Relaxed structures: RbMgCrBr6

The outermost plane of Br on both faces of a (11-20) film of RbMgCrBr6 was replaced by Cl or I. The film has 27 atoms in its cell. They relaxed, at the in-plane lattice that an earlier step gave it.

A (11-20) film of RbMgCrBr6, about 10 Å thick, spin-polarized, relaxed in PBEsol:
27
Lattice="7.7003 0 0 0 11.5073 0 0 0 22.2474" pbc="T T F"
Br 2.55 3.435 6.183
Br 2.646 7.984 6.617
Br 2.093 11.345 7.063
Rb 0.382 5.54 7.512
Mg 3.473 1.94 7.893
Cr 3.589 9.666 7.988
Br 5.202 0.013 8.417
Br 5.286 8.073 8.9
Br 5.125 3.773 8.98
Br 2.283 9.408 9.97
Br 2.289 2.19 10.174
Br 2.317 5.672 10.322
Rb 0 0.017 11.124
Cr 3.85 3.884 11.124
Mg 3.85 7.619 11.124
Br 5.384 5.672 11.925
Br 5.411 2.19 12.074
Br 5.417 9.408 12.277
Br 2.575 3.773 13.267
Br 2.414 8.073 13.347
Br 2.499 0.013 13.831
Cr 4.111 9.666 14.259
Mg 4.227 1.94 14.354
Rb 7.318 5.54 14.735
Br 5.608 11.345 15.184
Br 5.054 7.984 15.63
Br 5.15 3.435 16.064

A (11-20) film of RbMgCrBr6, about 10 Å thick, with Cl for the outermost Br, spin-polarized, relaxed in PBEsol:
27
Lattice="7.7003 0 0 0 11.5073 0 0 0 22.8974" pbc="T T F"
Cl 2.727 3.352 6.589
Br 2.737 8.019 6.884
Br 2.169 11.369 7.353
Rb 0.677 5.408 7.698
Mg 3.546 1.954 8.214
Cr 3.643 9.684 8.307
Br 5.257 0.024 8.764
Br 5.308 8.089 9.247
Br 5.166 3.788 9.329
Br 2.288 9.422 10.257
Br 2.301 2.208 10.464
Br 2.329 5.691 10.634
Rb 0 0.032 11.449
Cr 3.85 3.898 11.449
Mg 3.85 7.648 11.449
Br 5.372 5.691 12.263
Br 5.4 2.208 12.433
Br 5.412 9.422 12.64
Br 2.535 3.788 13.568
Br 2.392 8.089 13.65
Br 2.443 0.024 14.134
Cr 4.058 9.684 14.591
Mg 4.155 1.954 14.683
Rb 7.023 5.408 15.199
Br 5.531 11.369 15.545
Br 4.963 8.019 16.014
Cl 4.973 3.352 16.309

A (11-20) film of RbMgCrBr6, about 10 Å thick, with I for the outermost Br, spin-polarized, relaxed in PBEsol:
27
Lattice="7.7003 0 0 0 11.5073 0 0 0 22.8974" pbc="T T F"
I 2.604 3.548 6.293
Br 2.671 7.95 6.969
Br 2.147 11.329 7.362
Rb 0.216 5.677 7.885
Mg 3.535 1.917 8.206
Cr 3.62 9.646 8.312
Br 5.248 11.493 8.739
Br 5.319 8.051 9.243
Br 5.174 3.741 9.337
Br 2.303 9.403 10.29
Br 2.311 2.165 10.464
Br 2.34 5.65 10.602
Rb 0 0.015 11.449
Cr 3.85 3.859 11.449
Mg 3.85 7.593 11.449
Br 5.36 5.65 12.295
Br 5.389 2.165 12.433
Br 5.397 9.403 12.608
Br 2.526 3.741 13.56
Br 2.382 8.051 13.654
Br 2.452 11.493 14.159
Cr 4.08 9.646 14.585
Mg 4.166 1.917 14.692
Rb 7.484 5.677 15.013
Br 5.553 11.329 15.535
Br 5.03 7.95 15.929
I 5.096 3.548 16.604
